Relaxed structures from a DFT study of interstitial Li in SiC (F-43m)

They can include metastable forms, forms that only their symmetry keeps from distorting, and reference structures, such as a clean host or a free molecule. Many lattices were held, and may come from another functional.

A supercell with the defect (32 C, 1 Li and 32 Si atoms, charge +1), relaxed in r2SCAN:
65
Lattice="0 8.7081 0 -8.7081 0 0 0 0 8.7081" pbc="T T T"
Li -6.531 0 0
Si -4.27 0.001 -0.001
C -7.624 1.091 1.093
C -3.252 1.096 1.098
C -5.435 3.279 1.098
C -1.089 3.265 1.09
C -7.629 5.427 1.098
C -3.266 5.442 1.09
C -5.44 7.615 1.093
C -1.104 7.61 1.098
Si -2.176 0.001 2.188
Si -4.349 2.182 2.18
Si -0.005 2.184 2.183
Si -6.53 4.355 2.188
Si -2.176 4.355 2.179
Si -4.347 6.526 2.183
Si -0.003 6.528 2.18
Si -6.53 0.001 2.259
C -5.435 1.096 3.281
C -1.089 1.088 3.267
C -7.621 3.265 3.267
C -3.266 3.265 3.267
C -5.443 5.442 3.267
C -1.09 5.441 3.267
C -7.629 7.61 3.281
C -3.266 7.619 3.267
Si -4.341 0.001 4.353
Si -0.011 0.001 4.353
Si -6.53 2.19 4.353
Si -2.176 2.181 4.353
Si -4.35 4.355 4.353
Si -0.002 4.355 4.353
Si -6.53 6.52 4.353
Si -2.176 6.529 4.353
C -7.629 1.096 5.429
C -3.266 1.088 5.443
C -5.443 3.265 5.443
C -1.09 3.265 5.443
C -7.621 5.442 5.443
C -3.266 5.441 5.443
C -5.435 7.611 5.429
C -1.089 7.619 5.443
Si -6.53 0.001 6.447
Si -2.176 0.001 6.518
Si -4.347 2.184 6.524
Si -0.003 2.182 6.527
Si -6.53 4.355 6.518
Si -2.176 4.355 6.527
Si -4.349 6.528 6.527
Si -0.005 6.526 6.524
C -5.44 1.091 7.617
C -1.104 1.096 7.612
C -7.629 3.279 7.612
C -3.266 3.265 7.62
C -5.435 5.427 7.612
C -1.089 5.442 7.62
C -7.624 7.615 7.617
C -3.252 7.611 7.612
Si -0.082 0.001 8.707
Si -2.176 2.19 8.707
Si -6.53 2.261 8.707
Si -4.341 4.355 8.707
Si -0.011 4.355 8.707
Si -6.53 6.449 8.707
Si -2.176 6.52 8.707

A supercell with the defect (108 C, 1 Li and 108 Si atoms, charge +1), relaxed in r2SCAN:
217
Lattice="0 13.0622 0 -13.0622 0 0 0 0 13.0622" pbc="T T T"
Li -10.885 0 0
Si -8.621 0 0
Si -4.354 0 0
Si -0.087 0 0
Si -2.189 2.186 0.001
Si -10.885 2.264 0
Si -4.354 4.359 0
Si -0.009 4.366 0.001
Si -10.885 6.531 0
Si -6.527 6.531 0
Si -2.181 6.531 0
Si -8.699 8.696 0.001
Si -4.354 8.704 0
Si -10.885 10.798 0
Si -6.519 10.876 0.001
C -11.977 1.092 1.092
C -7.602 1.097 1.097
C -3.268 1.089 1.09
C -9.788 3.283 1.097
C -5.439 3.269 1.09
C -1.089 3.266 1.087
C -11.975 5.444 1.09
C -7.616 5.446 1.09
C -3.266 5.443 1.089
C -9.796 7.618 1.09
C -5.442 7.619 1.089
C -1.093 7.616 1.09
C -11.983 9.779 1.098
C -7.619 9.796 1.087
C -3.269 9.793 1.09
C -9.793 11.97 1.092
C -5.441 11.973 1.09
C -1.106 11.965 1.098
Si -2.189 0.002 2.186
Si -8.703 2.182 2.182
Si -4.354 2.18 2.18
Si -0.009 2.186 2.186
Si -10.887 4.366 2.186
Si -6.528 4.357 2.179
Si -2.18 4.357 2.179
Si -8.705 6.531 2.18
Si -4.354 6.531 2.179
Si -0.003 6.531 2.18
Si -10.884 8.696 2.186
Si -6.528 8.706 2.179
Si -2.18 8.705 2.179
Si -8.699 10.877 2.186
Si -4.354 10.882 2.18
Si -0.005 10.88 2.182
Si -6.519 13.061 2.186
Si -10.885 0 2.264
C -9.788 1.097 3.283
C -5.44 1.09 3.27
C -1.089 1.087 3.266
C -11.972 3.266 3.266
C -7.618 3.267 3.267
C -3.266 3.266 3.266
C -9.795 5.446 3.27
C -5.442 5.443 3.267
C -1.089 5.442 3.266
C -11.975 7.616 3.27
C -7.619 7.62 3.266
C -3.266 7.619 3.267
C -9.798 9.796 3.266
C -5.443 9.796 3.266
C -1.09 9.795 3.267
C -11.983 11.965 3.283
C -7.619 11.975 3.266
C -3.269 11.972 3.27
Si -4.354 0 4.358
Si -0.009 0.002 4.366
Si -10.887 2.186 4.366
Si -6.528 2.179 4.357
Si -2.18 2.18 4.357
Si -8.706 4.357 4.357
Si -4.354 4.356 4.355
Si -0.002 4.357 4.357
Si -10.885 6.531 4.358
Si -6.529 6.531 4.355
Si -2.178 6.531 4.356
Si -8.706 8.706 4.357
Si -4.354 8.707 4.356
Si -0.002 8.705 4.357
Si -10.884 10.876 4.366
Si -6.528 10.883 4.357
Si -2.18 10.883 4.357
Si -8.699 13.061 4.366
C -11.975 1.089 5.445
C -7.616 1.09 5.446
C -3.266 1.089 5.443
C -9.795 3.269 5.446
C -5.442 3.267 5.443
C -1.089 3.266 5.443
C -11.974 5.443 5.443
C -7.619 5.443 5.443
C -3.266 5.443 5.443
C -9.796 7.619 5.443
C -5.442 7.619 5.443
C -1.09 7.619 5.443
C -11.975 9.793 5.446
C -7.619 9.796 5.443
C -3.266 9.795 5.443
C -9.796 11.973 5.445
C -5.442 11.973 5.443
C -1.093 11.972 5.446
Si -10.885 0 6.531
Si -6.527 0 6.531
Si -2.181 0 6.531
Si -8.705 2.18 6.531
Si -4.354 2.179 6.531
Si -0.003 2.18 6.531
Si -10.885 4.359 6.531
Si -6.529 4.356 6.531
Si -2.178 4.356 6.531
Si -8.706 6.531 6.531
Si -4.354 6.531 6.531
Si -0.002 6.531 6.531
Si -10.885 8.704 6.531
Si -6.529 8.707 6.531
Si -2.178 8.707 6.531
Si -8.705 10.882 6.531
Si -4.354 10.884 6.531
Si -0.003 10.882 6.531
C -9.796 1.09 7.618
C -5.442 1.089 7.619
C -1.093 1.09 7.617
C -11.975 3.269 7.617
C -7.619 3.266 7.62
C -3.266 3.267 7.619
C -9.796 5.443 7.619
C -5.442 5.443 7.619
C -1.09 5.443 7.619
C -11.974 7.619 7.619
C -7.619 7.619 7.619
C -3.266 7.619 7.619
C -9.795 9.793 7.617
C -5.442 9.795 7.619
C -1.089 9.796 7.62
C -11.975 11.973 7.618
C -7.616 11.972 7.617
C -3.266 11.973 7.619
Si -8.699 0.002 8.696
Si -4.354 0 8.704
Si -10.883 2.187 8.696
Si -6.528 2.18 8.705
Si -2.18 2.179 8.705
Si -8.705 4.357 8.705
Si -4.354 4.356 8.706
Si -0.002 4.357 8.705
Si -10.885 6.531 8.704
Si -6.529 6.531 8.706
Si -2.178 6.531 8.707
Si -8.706 8.705 8.705
Si -4.354 8.707 8.707
Si -0.002 8.706 8.705
Si -10.887 10.876 8.696
Si -6.528 10.884 8.705
Si -2.18 10.883 8.705
Si -0.009 13.061 8.696
C -11.982 1.097 9.779
C -7.619 1.087 9.796
C -3.269 1.09 9.793
C -9.798 3.266 9.796
C -5.443 3.266 9.796
C -1.09 3.267 9.796
C -11.975 5.446 9.793
C -7.619 5.442 9.796
C -3.266 5.443 9.796
C -9.795 7.616 9.793
C -5.442 7.619 9.796
C -1.089 7.62 9.796
C -11.972 9.796 9.796
C -7.618 9.795 9.796
C -3.266 9.796 9.796
C -9.788 11.965 9.779
C -5.439 11.972 9.793
C -1.089 11.975 9.796
Si -10.885 0 10.798
Si -6.519 0.002 10.876
Si -8.699 2.186 10.876
Si -4.354 2.18 10.882
Si -0.005 2.182 10.88
Si -10.883 4.367 10.876
Si -6.528 4.357 10.882
Si -2.18 4.357 10.883
Si -8.705 6.531 10.882
Si -4.354 6.531 10.883
Si -0.003 6.531 10.882
Si -10.887 8.696 10.876
Si -6.528 8.705 10.883
Si -2.18 8.706 10.883
Si -8.703 10.88 10.88
Si -4.354 10.882 10.882
Si -0.009 10.877 10.876
Si -2.189 13.061 10.876
C -9.793 1.092 11.97
C -5.441 1.09 11.973
C -1.106 1.097 11.965
C -11.982 3.283 11.965
C -7.619 3.266 11.975
C -3.269 3.269 11.972
C -9.796 5.445 11.973
C -5.442 5.443 11.973
C -1.093 5.446 11.972
C -11.975 7.618 11.973
C -7.616 7.616 11.972
C -3.266 7.619 11.973
C -9.788 9.779 11.965
C -5.44 9.793 11.972
C -1.089 9.796 11.975
C -11.977 11.97 11.97
C -7.602 11.965 11.965
C -3.268 11.973 11.973
Si -6.519 2.187 13.061
Si -8.699 4.367 13.061
Si -0.009 8.696 13.061
Si -2.189 10.876 13.061

A supercell with the defect (32 C, 1 Li and 32 Si atoms, charge +1), relaxed in HSE06 with r2SCAN's correction to the forces for the k-mesh:
65
Lattice="0 8.6873 0 -8.6873 0 0 0 0 8.6873" pbc="T T T"
Li -6.515 0 0
C -7.605 1.088 1.09
C -3.244 1.093 1.095
C -5.422 3.271 1.095
C -1.087 3.257 1.087
C -7.611 5.414 1.095
C -3.259 5.429 1.087
C -5.427 7.597 1.09
C -1.101 7.592 1.095
Si -2.171 0.001 2.183
Si -4.339 2.177 2.175
Si -0.005 2.179 2.177
Si -6.515 4.345 2.183
Si -2.171 4.345 2.174
Si -4.336 6.51 2.177
Si -0.003 6.513 2.175
Si -6.515 0.001 2.253
C -5.422 1.093 3.273
C -1.087 1.085 3.259
C -7.603 3.257 3.259
C -3.258 3.257 3.259
C -5.43 5.429 3.259
C -1.087 5.428 3.259
C -7.611 7.592 3.273
C -3.259 7.6 3.259
Si -4.331 0.001 4.343
Si -0.011 0.001 4.343
Si -6.515 2.185 4.343
Si -2.171 2.176 4.343
Si -4.34 4.345 4.343
Si -0.002 4.345 4.343
Si -6.515 6.504 4.343
Si -2.171 6.514 4.343
C -7.611 1.093 5.416
C -3.259 1.085 5.431
C -5.43 3.257 5.431
C -1.087 3.257 5.43
C -7.603 5.429 5.43
C -3.258 5.428 5.43
C -5.422 7.592 5.416
C -1.087 7.6 5.43
Si -6.515 0.001 6.433
Si -2.171 0.001 6.502
Si -4.336 2.179 6.508
Si -0.003 2.177 6.511
Si -6.515 4.345 6.502
Si -2.171 4.345 6.512
Si -4.339 6.513 6.511
Si -0.005 6.51 6.508
C -5.427 1.088 7.599
C -1.101 1.093 7.594
C -7.611 3.271 7.594
C -3.259 3.257 7.602
C -5.422 5.414 7.594
C -1.087 5.429 7.602
C -7.605 7.597 7.599
C -3.244 7.592 7.594
Si -4.261 0.001 8.686
Si -0.081 0.001 8.686
Si -2.171 2.185 8.686
Si -6.515 2.255 8.686
Si -4.331 4.345 8.686
Si -0.011 4.345 8.686
Si -6.515 6.435 8.686
Si -2.171 6.504 8.686

A supercell with the defect (32 C, 1 Li and 32 Si atoms, charge +1), relaxed in PBEsol with r2SCAN's correction to the forces for the k-mesh:
65
Lattice="0 8.7165 0 -8.7165 0 0 0 0 8.7165" pbc="T T T"
Li -6.538 0 0
C -7.631 1.092 1.094
C -3.254 1.098 1.099
C -5.44 3.283 1.099
C -1.091 3.268 1.091
C -7.637 5.432 1.1
C -3.27 5.447 1.091
C -5.445 7.623 1.094
C -1.106 7.617 1.1
Si -2.178 0.001 2.191
Si -4.353 2.184 2.182
Si -0.005 2.186 2.184
Si -6.536 4.359 2.191
Si -2.178 4.359 2.181
Si -4.351 6.532 2.184
Si -0.003 6.534 2.182
Si -6.536 0.001 2.261
C -5.44 1.098 3.285
C -1.091 1.089 3.27
C -7.628 3.268 3.27
C -3.269 3.268 3.27
C -5.448 5.447 3.27
C -1.091 5.446 3.27
C -7.637 7.617 3.285
C -3.27 7.626 3.27
Si -4.345 0.001 4.357
Si -0.012 0.001 4.357
Si -6.536 2.193 4.357
Si -2.178 2.183 4.357
Si -4.354 4.359 4.357
Si -0.002 4.359 4.357
Si -6.536 6.526 4.357
Si -2.178 6.536 4.357
C -7.637 1.098 5.434
C -3.27 1.089 5.449
C -5.448 3.268 5.449
C -1.091 3.268 5.448
C -7.628 5.447 5.449
C -3.269 5.446 5.448
C -5.44 7.617 5.434
C -1.091 7.626 5.449
Si -6.536 0.001 6.453
Si -2.178 0.001 6.524
Si -4.351 2.186 6.53
Si -0.003 2.184 6.533
Si -6.536 4.359 6.524
Si -2.178 4.359 6.534
Si -4.353 6.534 6.533
Si -0.005 6.532 6.53
C -5.445 1.092 7.624
C -1.106 1.098 7.619
C -7.637 3.283 7.619
C -3.27 3.268 7.628
C -5.44 5.432 7.619
C -1.091 5.447 7.628
C -7.631 7.623 7.625
C -3.255 7.617 7.619
Si -4.274 0.001 8.716
Si -0.082 0.001 8.716
Si -2.178 2.193 8.716
Si -6.536 2.263 8.716
Si -4.345 4.359 8.716
Si -0.012 4.359 8.716
Si -6.536 6.455 8.716
Si -2.178 6.526 8.716
